Relaxed structures: MgCd2Te3

In MgCd2Te3, every Mg atom was replaced by Be, Sn or Pb. Each began in the structure of MgCd2Te3, and the atoms and the lattice relaxed within its symmetry.

MgCd2Te3 (Cc), relaxed in PBEsol (our DFT code):
{"group": "Cc", "cell": {"a": 7.924, "b": 13.724, "c": 7.934, "beta": 109.53}, "sites": [["Cd", "4a", 0.4989, 0.0832, 0.4997], ["Cd", "4a", 0.4992, 0.2504, 0.9993], ["Mg", "4a", 0.0002, 0.0833, 0.0009], ["Te", "4a", 0.1226, 0.082, 0.3733], ["Te", "4a", 0.123, 0.249, 0.8752], ["Te", "4a", 0.1269, 0.4165, 0.3757]]}

MgCd2Te3 (Cc), relaxed in HISS+SOC (our DFT code):
{"group": "Cc", "cell": {"a": 7.961, "b": 13.786, "c": 7.969, "beta": 109.52}, "sites": [["Cd", "4a", 0.4988, 0.0833, 0.4997], ["Cd", "4a", 0.4993, 0.2506, 0.9994], ["Mg", "4a", 0.0001, 0.083, 0.0007], ["Te", "4a", 0.1221, 0.0815, 0.3724], ["Te", "4a", 0.1228, 0.2483, 0.8757], ["Te", "4a", 0.1278, 0.4164, 0.3761]]}

MgCd2Te3 (Cc), relaxed in LDA (CP2K):
{"group": "Cc", "cell": {"a": 7.889, "b": 13.661, "c": 7.895, "beta": 109.54}, "sites": [["Cd", "4a", 0.4991, 0.0831, 0.5002], ["Cd", "4a", 0.4994, 0.2503, 0.9999], ["Mg", "4a", 0.4999, 0.4167, 0.4998], ["Te", "4a", 0.1229, 0.0823, 0.3731], ["Te", "4a", 0.1236, 0.2494, 0.8754], ["Te", "4a", 0.1261, 0.4165, 0.3757]]}

BeCd2Te3 (Cc), relaxed in PBEsol (our DFT code):
{"group": "Cc", "cell": {"a": 7.538, "b": 13.203, "c": 7.49, "beta": 108.59}, "sites": [["Be", "4a", 0.0024, 0.0761, 0.0034], ["Cd", "4a", 0.0043, 0.4138, 0.0009], ["Cd", "4a", 0.4982, 0.2576, 0.0007], ["Te", "4a", 0.3426, 0.0844, 0.1082], ["Te", "4a", 0.3858, 0.2708, 0.6087], ["Te", "4a", 0.3958, 0.4337, 0.1541]]}

BeCd2Te3 (Cc), relaxed in r2SCAN (our DFT code):
{"group": "Cc", "cell": {"a": 7.616, "b": 13.349, "c": 7.563, "beta": 108.5}, "sites": [["Be", "4a", 0.0028, 0.0764, 0.0042], ["Cd", "4a", 0.0043, 0.4139, 0.0007], ["Cd", "4a", 0.4981, 0.2576, 0.0005], ["Te", "4a", 0.3427, 0.0844, 0.1082], ["Te", "4a", 0.3856, 0.2706, 0.6085], ["Te", "4a", 0.3956, 0.4336, 0.1538]]}

BeCd2Te3 (Cc), relaxed in HISS+SOC (our DFT code):
{"group": "Cc", "cell": {"a": 7.583, "b": 13.273, "c": 7.531, "beta": 108.59}, "sites": [["Be", "4a", 0.0026, 0.0763, 0.0038], ["Cd", "4a", 0.004, 0.414, 0.0009], ["Cd", "4a", 0.4985, 0.2571, 0.0006], ["Te", "4a", 0.3426, 0.0844, 0.1086], ["Te", "4a", 0.3858, 0.2705, 0.6088], ["Te", "4a", 0.3955, 0.4334, 0.1532]]}

PbCd2Te3 (Cc), relaxed in r2SCAN (our DFT code):
{"group": "Cc", "cell": {"a": 8.098, "b": 15.416, "c": 7.824, "beta": 109.26}, "sites": [["Cd", "4a", 0.0073, 0.4191, 0.9998], ["Cd", "4a", 0.4925, 0.2408, 0.9942], ["Pb", "4a", 0.4953, 0.4119, 0.5323], ["Te", "4a", 0.3604, 0.2287, 0.6125], ["Te", "4a", 0.3751, 0.3954, 0.1211], ["Te", "4a", 0.3985, 0.0796, 0.116]]}

PbCd2Te3 (Cc), relaxed in HISS+SOC (our DFT code):
{"group": "Cc", "cell": {"a": 8.002, "b": 15.411, "c": 7.812, "beta": 109.3}, "sites": [["Cd", "4a", 0.0053, 0.4195, 0.9998], ["Cd", "4a", 0.4948, 0.2401, 0.9966], ["Pb", "4a", 0.4918, 0.4111, 0.5265], ["Te", "4a", 0.3648, 0.229, 0.6157], ["Te", "4a", 0.3759, 0.3941, 0.1207], ["Te", "4a", 0.3965, 0.0797, 0.1166]]}
